Crystal record: AgAuCu2Co2Sn2 (Pmmm)

AgAuCu2Co2Sn2 was derived from AgCuPdSn (Pmmm; itself made from Pd2CuSn by substitution) by replacing Pd by Co, then making a 1 + 1 superlattice of Ag and Au (100) planes ({001} on the underlying tetragonal axes).

How was it computed?
Structure relaxed by r2SCAN in our DFT code. Relaxed separately: the hybrid HSE06 (our DFT code) and PBEsol (our DFT code).

Computing times, on virtual CPUs of a shared AMD EPYC server
Method | k-points | One run
r2SCAN (our DFT code) | 9×8×5 | 71 s on 1 CPU
r2SCAN (VASP) | 9×8×5 | not given
PBEsol (our DFT code) | 9×8×5 | 39 s on 1 CPU
OFR2 (VASP) | 9×8×5 | not given
r2SCAN (our DFT code, second run) | 9×8×5 | 46 s on 1 CPU
HISS (our DFT code) | 9×8×5 | 60 s on 8 CPUs
HSE06 (our DFT code) | 9×8×5 | 70 s on 8 CPUs
One run is the wall time to compute the 8-atom cell from scratch, at fixed geometry with those k-points, plus any analysis of its bands, orbitals and charges, which differs between methods.

A machine-learned potential finds that this structure, once disturbed, distorts and gains at least 9 meV per atom. The properties listed below are for a state with no moment on Co. Bulk AgAuCu2Co2Sn2 (1 + 1 superlattice) was computed without spin, since parallel spins gain little or nothing in it. At its relaxed geometry under PBEsol, an antiparallel start keeps its moments and ends about 10 meV per magnetic atom lower, which may be the k-mesh's error, so whether it is magnetic is left open. HSE06 tends to make a metal's bands too wide and its moments too large, so a GGA is often nearer to measurement. The density of states is a broadened average over interpolated bands, and can be 20% or more from the value at the Fermi level itself.

Where are the atoms?
The crystal is orthorhombic (Pmmm). Its primitive cell in POSCAR format:
AgAuCu2Co2Sn2
1.0
3.9241 0 0
0 4.2087 0
0 0 7.1564
Cu Co Au Ag Sn
2 2 1 1 2
Direct
0 0.5 0.2507
0 0.5 0.7493
0.5 0 0.2486
0.5 0 0.7514
0.5 0.5 0
0.5 0.5 0.5
0 0 0
0 0 0.5

What is known of its stability?
At 0 K, PBEsol finds no imaginary vibration at the zone centre, though the machine-learned potential SevenNet-0 finds it unstable, with imaginary vibration in a supercell of 32 atoms (down to 41i cm⁻¹). In r2SCAN it is unstable against its elements.

What does the calculation predict?
Method | Formation energy (eV/atom) | Volume per atom (Å³) | Bulk modulus (GPa) | Density of states within 0.4 eV of E_F (states/eV per atom)
r2SCAN | 0.224 | 14.77 | n/a | 0.62
HSE06 | 0.280 | 14.85 | n/a | 0.39
PBEsol | 0.077 | 14.52 | 155 | 0.66

It has no band gap in r2SCAN, and the states at the Fermi level are mainly Co d. It has none in HISS or HSE06 either.